Relaxed structures: CuBS2

The amount of Ti in CuBS2 was varied, by putting it in place of one Cu atom in cells of 40 and 16 atoms. In each cell the atoms and the lattice relaxed.

Ti substituting for Cu in CuBS2 (I-42d), 10% Ti, spin-polarized, relaxed in r2SCAN:
{"group": "I-4", "cell": {"a": 11.246, "c": 9.009}, "sites": [["B", "2a", 0, 0, 0], ["B", "2c", 0, 0.5, 0.25], ["B", "8g", 0.0999, 0.1955, 0.753], ["B", "8g", 0.1009, 0.7032, 0.4977], ["Cu", "2b", 0, 0, 0.5], ["Cu", "8g", 0.0987, 0.6968, 0.9964], ["Cu", "8g", 0.1021, 0.2018, 0.2486], ["S", "8g", 0.0294, 0.861, 0.8766], ["S", "8g", 0.04, 0.3196, 0.6223], ["S", "8g", 0.0616, 0.3726, 0.1238], ["S", "8g", 0.0686, 0.8396, 0.3718], ["S", "8g", 0.2288, 0.2594, 0.8762], ["Ti", "2d", 0, 0.5, 0.75]]}

Ti substituting for Cu in CuBS2 (I-42d), 10% Ti, spin-polarized, relaxed in PBEsol:
{"group": "I-4", "cell": {"a": 11.129, "c": 8.988}, "sites": [["B", "2a", 0, 0, 0], ["B", "2c", 0, 0.5, 0.25], ["B", "8g", 0.1, 0.1952, 0.7535], ["B", "8g", 0.1013, 0.7032, 0.4976], ["Cu", "2b", 0, 0, 0.5], ["Cu", "8g", 0.0986, 0.6959, 0.9953], ["Cu", "8g", 0.1022, 0.2019, 0.2488], ["S", "8g", 0.0305, 0.8607, 0.8766], ["S", "8g", 0.0397, 0.32, 0.6231], ["S", "8g", 0.0612, 0.3718, 0.1238], ["S", "8g", 0.0678, 0.8401, 0.3719], ["S", "8g", 0.2296, 0.2584, 0.8768], ["Ti", "2d", 0, 0.5, 0.75]]}

Ti substituting for Cu in CuBS2 (I-42d), 25% Ti, spin-polarized, relaxed in r2SCAN:
16
Lattice="2.5444 -2.511 -4.4186 2.5444 -2.511 4.4186 -5.2278 -5.1615 0" pbc="T T T"
Cu -2.656 -7.661 -4.394
B -0.104 -7.638 -2.181
Cu 2.51 -5.057 -2.204
B -0.035 -2.546 -2.197
S -1.394 -6.689 -1.05
S 1.221 -3.522 -1.097
Cu -0.097 -5.103 0.024
B -2.553 -2.56 0.003
B 2.484 -2.532 0.003
S -3.669 -6.41 1.142
S 1.576 -6.269 1.068
S -1.629 -3.844 1.142
S 3.444 -3.845 1.068
Ti -0.104 -7.638 1.983
S 1.253 -4.081 3.322
S -1.359 -6.075 3.368

Ti substituting for Cu in CuBS2 (I-42d), 25% Ti, spin-polarized, relaxed in PBEsol:
16
Lattice="2.5248 -2.4923 -4.4555 2.5248 -2.4923 4.4555 -5.0912 -5.0252 0" pbc="T T T"
Cu -2.518 -7.486 -4.428
B -0.031 -7.507 -2.224
Cu 2.514 -4.995 -2.215
B -0.01 -2.502 -2.206
S -1.301 -6.567 -1.075
S 1.22 -3.497 -1.107
Cu -0.069 -5.037 0.027
B -2.486 -2.499 -0.005
B 2.466 -2.506 -0.005
S -3.561 -6.275 1.138
S 1.581 -6.186 1.063
S -1.551 -3.755 1.138
S 3.448 -3.803 1.063
Ti -0.031 -7.507 2.11
S 1.284 -4 3.348
S -1.286 -5.956 3.381
